Crystal record: BaFe2O6 (P-31m)

BaFe2O6 was built from BaRu2O6 (P-31m) by replacing Ru by Fe.

How was it computed?
The geometry is from r2SCAN (our DFT code, 500 eV cutoff) under symmetry constraints. Single-point runs followed with r2SCAN+SOC (VASP). Values from the hybrid HSE06 (our DFT code) and PBEsol (our DFT code) follow a separate relaxation.

Computing times, on virtual CPUs of a shared AMD EPYC server
Method | k-points | One run
r2SCAN (our DFT code) | 7×7×6 | 66 s on 1 CPU
r2SCAN (VASP) | 7×7×6 | not given
PBEsol (our DFT code) | 7×7×6 | 48 s on 1 CPU
r2SCAN+SOC (VASP) | 7×7×6 | not given
LAK (VASP) | 7×7×6 | not given
MGGAC (VASP) | 7×7×6 | not given
HSE06 (our DFT code) | 7×7×6 | 50 s on 8 CPUs
HSE06 (VASP) | 4×4×3 | not given
PBEsol+DMFT (w2dynamics) | 8×8×6 | not given
One run is the wall time to compute the 9-atom cell from scratch, at fixed geometry with those k-points, plus any analysis of its bands, orbitals and charges, which differs between methods. DMFT's k-points and times are for primitive cells, which can have fewer atoms, and one run covers its bands and all the iterations of its loop.

Bulk BaFe2O6 was computed with parallel spins. At its relaxed geometry under PBEsol, the lower of two antiparallel starts ends about 205 meV per magnetic atom lower, so the moment, gap and stability given are not the ground state's.

Where are the atoms?
Trigonal, P-31m (No. 162), with a = 4.895 Å, c = 5.790 Å
O 6k (0, 0.3867, 0.321)
Fe 2d (1/3, 2/3, 1/2)
Ba 1a (0, 0, 0)

Ba has 6 O at 2.65 Å; Fe has 6 O at 1.84 Å.

What does the calculation predict?
Property | r2SCAN | HSE06 | PBEsol | r2SCAN+SOC
Band gap (eV) | 0.82 | 2.20 | 0.00 | 0.70
Formation energy (eV/atom) | −1.744 | −1.439 | −1.633 | n/a
Spin moment per atom (μB) | 0.67 | 0.67 | 0.66 | 0.67
Volume per atom (Å³) | 13.35 | 13.29 | 13.15 | n/a
Bulk modulus (GPa) | n/a | 105 | 107 | n/a
Harmonic-mean hole mass (m_e) | 0.88 | 0.87 | n/a | n/a
Shear modulus (GPa) | n/a | 46 | 40 | n/a
Debye temperature from elasticity (K) | n/a | 438 | 409 | n/a

In r2SCAN the valence edge is mainly O p; the conduction edge is mainly Fe d. In VASP, r2SCAN gives a band gap of 0.71 eV. Dynamical mean-field theory (PBEsol+DMFT in w2dynamics; U = 7.2 eV and J = 0.82 eV on Fe d; a static U of 8 eV on O p) describes the paramagnet at 600 K. Such results depend on U and J, and a gap is typically 0.6 eV off. The paramagnet is an insulator, whose states are 40% Fe d just below the gap and 88% just above. It has a gap of about 1.3 eV and unscreened d moments of up to 2.8 μB.

What is known of its stability?
At 0 K, r2SCAN finds no imaginary vibration at the zone centre.